Monoclinic Pt2Pd3 from first principles

The starting structure is that of Pd (Fm-3m), with 2/5 of the Pd replaced by Pt in one ordered arrangement.

Method
The geometry is from PBE (VASP, 450 eV cutoff) under symmetry constraints. Values from the machine-learned potential MACE-MPA-0 follow a separate relaxation.

Computing times, on virtual CPUs of a shared server
Method | k-points | One run
PBE (VASP) | 15×15×15 | 3.8 min on 6 CPUs
MACE-MPA-0 | n/a | under 1 s on 1 CPU
One run is the wall time to compute the 5-atom cell from scratch, at fixed geometry with those k-points, plus any analysis of its bands, orbitals and charges, which differs between methods.

The density of states is a broadened average over interpolated bands, and can be 20% or more from the value at the Fermi level itself.

Structure
data_Pt2Pd3
_symmetry_space_group_name_H-M 'C2/m'
_symmetry_Int_Tables_number 12
_cell_length_a 9.246
_cell_length_b 2.789
_cell_length_c 6.852
_cell_angle_alpha 90
_cell_angle_beta 119.46
_cell_angle_gamma 90
loop_
_atom_site_label
_atom_site_fract_x
_atom_site_fract_y
_atom_site_fract_z
Pd1 0.1978 0 0.2987
Pd2 0 0 0.5
Pt1 0.3991 0 0.101

Stability
At 0 K, MACE-MPA-0 finds no imaginary vibration in a supercell of 80 atoms.

Properties
Property | PBE | MACE-MPA-0
Formation energy (eV/atom) | −0.022 | −0.027
Volume per atom (Å³) | 15.38 | 15.48
Bulk modulus (GPa) | n/a | 190
Density of states at E_F (states/eV per atom) | 2.01 | n/a

It has no band gap in PBE, and the states at the Fermi level are mainly Pd d and Pt d. The force field EAM disagrees on the bulk modulus, giving 254 GPa.